Relaxed structures: GaB2N2P

Hydrostatic pressure was applied to GaB2N2P. The atoms and the lattice relaxed at each pressure.

GaB2N2P (P3m1), at 4 GPa, relaxed in PBEsol (VASP):
{"group": "P3m1", "cell": {"a": 2.985, "c": 7.385}, "sites": [["B", "1b", "1/3", "2/3", 0.01], ["B", "1c", "2/3", "1/3", 0.6461], ["Ga", "1a", 0, 0, 0.3368], ["N", "1a", 0, 0, 0.0735], ["N", "1c", "2/3", "1/3", 0.4359], ["P", "1b", "1/3", "2/3", 0.7478]]}

GaB2N2P (P3m1), at 8 GPa, relaxed in PBEsol (VASP):
{"group": "P3m1", "cell": {"a": 2.967, "c": 7.349}, "sites": [["B", "1b", "1/3", "2/3", 0.0102], ["B", "1c", "2/3", "1/3", 0.6462], ["Ga", "1a", 0, 0, 0.3363], ["N", "1a", 0, 0, 0.0732], ["N", "1c", "2/3", "1/3", 0.4359], ["P", "1b", "1/3", "2/3", 0.7482]]}

GaB2N2P (P3m1), at 12 GPa, relaxed in PBEsol (VASP):
{"group": "P3m1", "cell": {"a": 2.949, "c": 7.316}, "sites": [["B", "1b", "1/3", "2/3", 0.0105], ["B", "1c", "2/3", "1/3", 0.6462], ["Ga", "1a", 0, 0, 0.3359], ["N", "1a", 0, 0, 0.0729], ["N", "1c", "2/3", "1/3", 0.436], ["P", "1b", "1/3", "2/3", 0.7485]]}

GaB2N2P (P3m1), at 16 GPa, relaxed in PBEsol (VASP):
{"group": "P3m1", "cell": {"a": 2.933, "c": 7.286}, "sites": [["B", "1b", "1/3", "2/3", 0.0107], ["B", "1c", "2/3", "1/3", 0.6462], ["Ga", "1a", 0, 0, 0.3354], ["N", "1a", 0, 0, 0.0726], ["N", "1c", "2/3", "1/3", 0.436], ["P", "1b", "1/3", "2/3", 0.7489]]}
